Computed properties of PbSn2HgSe4 (Imma)

PbSn2HgSe4 was derived from PbSn2HgSe4 (P2/m) by rearranging the Sn and Pb atoms into a pattern of space group Imma.

r2SCAN: meta-GGA DFT (VASP), gave the structure
HSE06: hybrid DFT (VASP), at the r2SCAN geometry
PBEsol: plane-wave DFT (VASP), relaxed for itself

Computing times, on virtual CPUs of a shared Intel Xeon server
Method | k-points | One run
r2SCAN (VASP) | 4×4×4 | not given
r2SCAN (GPAW) | 4×4×4 | 8.3 min on 8 CPUs
PBEsol (VASP) | 4×4×4 | not given
SCAN (VASP) | 4×4×4 | not given
TM (VASP) | 4×4×4 | not given
HSE06 (VASP) | 4×4×4 | not given
HSEsol (VASP) | 4×4×4 | not given
One run is the wall time to compute the 16-atom cell from scratch, at fixed geometry with those k-points, plus any analysis of its bands, orbitals and charges, which differs between methods. HSE06 (VASP) takes its exact exchange from every second k-point along each axis. HSEsol (VASP) takes its exact exchange from every second k-point along each axis.

HSE06 tends to make a metal's bands too wide and its moments too large, so a GGA is often nearer to measurement. The density of states is a broadened average over interpolated bands, and can be 20% or more from the value at the Fermi level itself.

The crystal is orthorhombic (Imma). Its primitive cell in POSCAR format:
PbSn2HgSe4
1.0
4.8214 0 6.9152
-7.3517 4.2426 -0.0127
-7.3517 -4.2426 -0.0127
Se Sn Pb Hg
8 4 2 2
Direct
0.7483 0.247 0.247
0.7497 0.747 0.747
0.2457 0.747 0.747
0.2444 0.247 0.247
0.2487 0.2487 0.7487
0.2487 0.7487 0.2487
0.7453 0.2453 0.7453
0.7453 0.7453 0.2453
0.497 0.497 0.997
0.497 0.997 0.497
0.497 0.997 0.997
0.997 0.497 0.497
0.497 0.497 0.497
0.997 0.997 0.997
0.997 0.997 0.497
0.997 0.497 0.997

Formation energy (eV/atom): r2SCAN gives −0.390, PBEsol gives −0.369
Volume per atom (Å³): r2SCAN gives 26.93, PBEsol gives 26.00
Density of states within 0.4 eV of E_F (states/eV per atom): r2SCAN gives 0.24, HSE06 gives 0.15, PBEsol gives 0.28

It has no band gap in r2SCAN. It has none in HSE06 or HSEsol either. With 6×6×6 k-points in place of 4×4×4, r2SCAN gives a density of states within 0.4 eV of E_F of 0.27 states/eV per atom.

At 0 K, the machine-learned potential PET-OMat-S finds it unstable, with imaginary vibration at the zone centre (down to 33i cm⁻¹).